Relaxed structures: Bi4S3Te3

Sheets with different numbers of (100) layers were taken from layered Bi4S3Te3, stacked as in the bulk. Indices refer to the conventional cell of the ordered crystal (Cm). Each sheet stands free in vacuum, and its atoms and in-plane lattice relaxed.

Bi4S3Te3 (Cm), relaxed in PBE+D3(BJ) (GPAW):
{"group": "Cm", "cell": {"a": 19.359, "b": 4.19, "c": 7.239, "beta": 97.29}, "sites": [["Bi", "2a", 0.103, 0.5, 0.1898], ["Bi", "2a", 0.1075, 0, 0.7092], ["Bi", "2a", 0.397, 0.5, 0.29], ["Bi", "2a", 0.4073, 0, 0.8191], ["S", "2a", 0.0105, 0, 0.9978], ["S", "2a", 0.1738, 0, 0.3862], ["S", "2a", 0.1805, 0.5, 0.895], ["Te", "2a", 0.0045, 0.5, 0.5022], ["Te", "2a", 0.302, 0, 0.099], ["Te", "2a", 0.314, 0.5, 0.6116]]}

A sheet of Bi4S3Te3 (Cm), 1 layer, relaxed in PBE+D3(BJ) (GPAW):
10
Lattice="7.1935 0 0 0 4.167 0 0 0 20.2453" pbc="T T F"
S 1.2 2.083 6.465
S 4.842 0 6.611
Bi 2.364 0 7.841
Bi 6.088 2.083 7.933
S 0.028 0 9.801
Te 3.603 2.083 9.903
Bi 1.064 2.084 11.688
Bi 4.854 0 11.95
Te 2.315 0 13.516
Te 6.013 2.083 13.801

A sheet of Bi4S3Te3 (Cm), 2 layers, relaxed in PBE+D3(BJ) (GPAW):
20
Lattice="7.2119 -0.0002 0 -0.0001 4.177 0 0 0 29.8482" pbc="T T F"
S 1.199 2.087 6.413
S 4.862 4.176 6.569
Bi 2.369 4.176 7.777
Bi 6.107 2.087 7.888
Te 3.605 2.087 9.833
S 0.036 4.176 9.755
Bi 1.081 2.087 11.646
Bi 4.869 4.176 11.858
Te 2.346 4.176 13.466
Te 6.019 2.088 13.705
S 7.194 0.001 16.146
S 3.621 2.089 16.268
Bi 1.145 2.089 17.526
Bi 4.871 0.001 17.604
S 6.007 2.089 19.459
Te 2.39 0.001 19.564
Bi 7.056 0.001 21.346
Bi 3.644 2.09 21.605
Te 1.097 2.09 23.167
Te 4.806 0.001 23.45
